Relaxed structures: TiAlO3

In TiAlO3, one Ti atom in 8 was replaced by Zr, Sn or Pb. All runs used one cell of 40 atoms, in which the atoms and the lattice relaxed.

TiAlO3 (R-3), spin-polarized, relaxed in PBE:
{"group": "R-3", "cell": {"a": 4.934, "c": 13.878}, "sites": [["Al", "6c", 0, 0, 0.3484], ["O", "18f", 0.0165, 0.3157, 0.2549], ["Ti", "6c", 0, 0, 0.1487]]}

Zr substituting for Ti in TiAlO3 (R-3), 1 in 8, spin-polarized, relaxed in PBE:
{"group": "R3", "cell": {"a": 9.922, "c": 13.969}, "sites": [["Al", "3a", 0, 0, 0.3464], ["Al", "3a", 0, 0, 0.6572], ["Al", "9b", 0.0026, 0.5015, 0.3483], ["Al", "9b", 0.1661, 0.3374, 0.9832], ["O", "9b", 0.0079, 0.3507, 0.7445], ["O", "9b", 0.0095, 0.8192, 0.0794], ["O", "9b", 0.0098, 0.8519, 0.7463], ["O", "9b", 0.0176, 0.6746, 0.5902], ["O", "9b", 0.0198, 0.1728, 0.5899], ["O", "9b", 0.1553, 0.0012, 0.2521], ["O", "9b", 0.1578, 0.4819, 0.5904], ["O", "9b", 0.1736, 0.1553, 0.4089], ["Ti", "3a", 0, 0, 0.8524], ["Ti", "9b", 0.165, 0.8308, 0.4838], ["Ti", "9b", 0.1759, 0.8233, 0.1841], ["Zr", "3a", 0, 0, 0.1407]]}

Sn substituting for Ti in TiAlO3 (R-3), 1 in 8, spin-polarized, relaxed in PBE:
{"group": "R3", "cell": {"a": 9.912, "c": 13.974}, "sites": [["Al", "3a", 0, 0, 0.3466], ["Al", "3a", 0, 0, 0.6577], ["Al", "9b", 0.0015, 0.5001, 0.3486], ["Al", "9b", 0.1657, 0.3361, 0.983], ["O", "9b", 0.0064, 0.3504, 0.7437], ["O", "9b", 0.0093, 0.8208, 0.0793], ["O", "9b", 0.0108, 0.8521, 0.7465], ["O", "9b", 0.0178, 0.675, 0.5908], ["O", "9b", 0.0195, 0.1725, 0.59], ["O", "9b", 0.1546, 0.0008, 0.2516], ["O", "9b", 0.1574, 0.4817, 0.5899], ["O", "9b", 0.1742, 0.1558, 0.4087], ["Sn", "3a", 0, 0, 0.1433], ["Ti", "3a", 0, 0, 0.8524], ["Ti", "9b", 0.1648, 0.8305, 0.4842], ["Ti", "9b", 0.1764, 0.8226, 0.1838]]}

Pb substituting for Ti in TiAlO3 (R-3), 1 in 8, spin-polarized, relaxed in PBE:
{"group": "R3", "cell": {"a": 10.029, "c": 13.902}, "sites": [["Al", "3a", 0, 0, 0.3452], ["Al", "3a", 0, 0, 0.6551], ["Al", "9b", 0.0094, 0.5101, 0.3493], ["Al", "9b", 0.1657, 0.8297, 0.9819], ["O", "9b", 0.0001, 0.8504, 0.7464], ["O", "9b", 0.0018, 0.1644, 0.2621], ["O", "9b", 0.0019, 0.3165, 0.0816], ["O", "9b", 0.013, 0.6772, 0.5828], ["O", "9b", 0.0159, 0.7904, 0.0747], ["O", "9b", 0.0202, 0.1749, 0.5908], ["O", "9b", 0.1624, 0.4854, 0.5903], ["O", "9b", 0.1645, 0.1516, 0.416], ["Pb", "3a", 0, 0, 0.1182], ["Ti", "3a", 0, 0, 0.8536], ["Ti", "9b", 0.0074, 0.5014, 0.1472], ["Ti", "9b", 0.1637, 0.3405, 0.1861]]}
